Relaxed structures: Mg6In2Ga

One point defect at a time was put into Mg6In2Ga: Mg vacancy (13-fold site); Ga interstitial; C interstitial. The perfect cell has 27 atoms. Its lattice was held, and the atoms relaxed.

Mg6In2Ga (P-62m), relaxed in PBEsol:
{"group": "P-62m", "cell": {"a": 8.021, "c": 3.475}, "sites": [["Ga", "1b", 0, 0, 0.5], ["In", "2c", "1/3", "2/3", 0], ["Mg", "3f", 0, 0.2691, 0], ["Mg", "3g", 0, 0.6309, 0.5]]}

A neutral Mg vacancy (13-fold site) in Mg6In2Ga (P-62m), 27-atom cell, relaxed in r2SCAN:
{"group": "Amm2", "cell": {"a": 10.484, "b": 13.903, "c": 8.027}, "sites": [["Ga", "2a", 0, 0, 0.0177], ["Ga", "4c", 0.3207, 0, 0.0014], ["In", "4e", 0.5, 0.1679, 0.497], ["In", "8f", 0.164, 0.1677, 0.5008], ["Mg", "2b", 0.5, 0, 0.2565], ["Mg", "4c", 0.1639, 0, 0.2822], ["Mg", "4c", 0.3328, 0, 0.6255], ["Mg", "4d", 0, 0.1846, 0.1869], ["Mg", "4e", 0.5, 0.1281, 0.8697], ["Mg", "8f", 0.1557, 0.1298, 0.8588], ["Mg", "8f", 0.329, 0.1852, 0.1821]]}

A neutral Mg vacancy (13-fold site) in Mg6In2Ga (P-62m), 27-atom cell, relaxed in PBEsol:
{"group": "Amm2", "cell": {"a": 10.426, "b": 13.892, "c": 8.021}, "sites": [["Ga", "2b", 0.5, 0, 0.9835], ["Ga", "4c", 0.1789, 0, 0.9975], ["In", "4d", 0, 0.1679, 0.5028], ["In", "8f", 0.3366, 0.1678, 0.4995], ["Mg", "2a", 0, 0, 0.7408], ["Mg", "4c", 0.1678, 0, 0.3744], ["Mg", "4c", 0.3363, 0, 0.7164], ["Mg", "4d", 0, 0.1291, 0.1311], ["Mg", "4e", 0.5, 0.1845, 0.8139], ["Mg", "8f", 0.1705, 0.1856, 0.8172], ["Mg", "8f", 0.3434, 0.1302, 0.1425]]}

A neutral Ga interstitial in Mg6In2Ga (P-62m), 27-atom cell, relaxed in r2SCAN:
28
Lattice="8.0267 0 0 -4.0133 6.9513 0 0 0 10.4836" pbc="T T T"
In 3.93 2.395 0.008
In 0.04 4.641 0.008
Mg 2.986 0.025 1.747
Ga 0.081 0.221 1.747
Ga 1.416 2.549 1.747
Mg 6.48 2.639 1.747
Mg 2.719 4.784 1.747
In 3.93 2.395 3.487
In 0.04 4.641 3.486
Mg 5.914 0.097 3.595
Mg -2.941 5.21 3.595
Mg 0.954 1.725 4.064
Mg 6.415 2.627 5.294
Mg 2.494 4.399 5.265
Mg -0.999 6.908 5.294
Ga 3.906 6.844 5.565
Mg 5.632 0.005 6.989
Mg 1.067 1.926 6.989
In 3.913 2.318 6.989
In -0.017 4.586 6.989
Mg 5.148 4.919 6.989
Ga 3.906 6.844 8.413
Mg 6.415 2.627 8.684
Mg 2.494 4.399 8.713
Mg -0.999 6.908 8.684
Mg 0.954 1.725 9.914
Mg 5.914 0.097 10.383
Mg -2.941 5.21 10.383

A neutral Ga interstitial in Mg6In2Ga (P-62m), 27-atom cell, relaxed in PBEsol:
28
Lattice="8.0207 0 0 -4.0103 6.9461 0 0 0 10.4262" pbc="T T T"
In 3.922 2.395 0.005
In 0.044 4.634 0.005
Mg 2.996 0.023 1.738
Ga 0.088 0.235 1.738
Ga 1.426 2.568 1.738
Mg 6.467 2.647 1.738
Mg 2.727 4.799 1.738
In 3.922 2.395 3.47
In 0.044 4.634 3.47
Mg 5.897 0.105 3.567
Mg -2.926 5.2 3.567
Mg 0.955 1.727 4.049
Mg 2.493 4.397 5.235
Mg 6.408 2.617 5.267
Mg -1.003 6.897 5.267
Ga 3.897 6.828 5.528
Mg 5.619 0.005 6.951
Mg 1.063 1.918 6.951
In 3.905 2.316 6.951
In -0.014 4.578 6.951
Mg 5.148 4.907 6.951
Ga 3.897 6.828 8.374
Mg 6.408 2.617 8.635
Mg -1.003 6.897 8.634
Mg 2.493 4.397 8.666
Mg 0.955 1.727 9.853
Mg 5.897 0.105 10.335
Mg -2.926 5.2 10.334

A neutral C interstitial in Mg6In2Ga (P-62m), 27-atom cell, relaxed in r2SCAN:
{"group": "Amm2", "cell": {"a": 10.484, "b": 13.903, "c": 8.027}, "sites": [["C", "2a", 0, 0, 0.1658], ["Ga", "2a", 0, 0, 0.9227], ["Ga", "4c", 0.3476, 0, 0.0045], ["In", "4e", 0.5, 0.168, 0.5078], ["In", "8f", 0.1728, 0.1748, 0.5027], ["Mg", "2a", 0, 0, 0.4245], ["Mg", "2b", 0.5, 0, 0.7274], ["Mg", "4c", 0.1961, 0, 0.7181], ["Mg", "4c", 0.3401, 0, 0.3745], ["Mg", "4d", 0, 0.1881, 0.7982], ["Mg", "4e", 0.5, 0.1395, 0.1458], ["Mg", "8f", 0.1504, 0.1158, 0.1416], ["Mg", "8f", 0.3316, 0.1843, 0.825]]}

A neutral C interstitial in Mg6In2Ga (P-62m), 27-atom cell, relaxed in PBEsol:
{"group": "Amm2", "cell": {"a": 10.426, "b": 13.892, "c": 8.021}, "sites": [["C", "2b", 0.5, 0, 0.8369], ["Ga", "2b", 0.5, 0, 0.0804], ["Ga", "4c", 0.1517, 0, 0.9981], ["In", "4d", 0, 0.1677, 0.4949], ["In", "8f", 0.328, 0.1749, 0.4988], ["Mg", "2a", 0, 0, 0.2768], ["Mg", "2b", 0.5, 0, 0.577], ["Mg", "4c", 0.1604, 0, 0.6289], ["Mg", "4c", 0.3033, 0, 0.2858], ["Mg", "4d", 0, 0.1406, 0.8561], ["Mg", "4e", 0.5, 0.1887, 0.2023], ["Mg", "8f", 0.1681, 0.1849, 0.1776], ["Mg", "8f", 0.3489, 0.1166, 0.86]]}
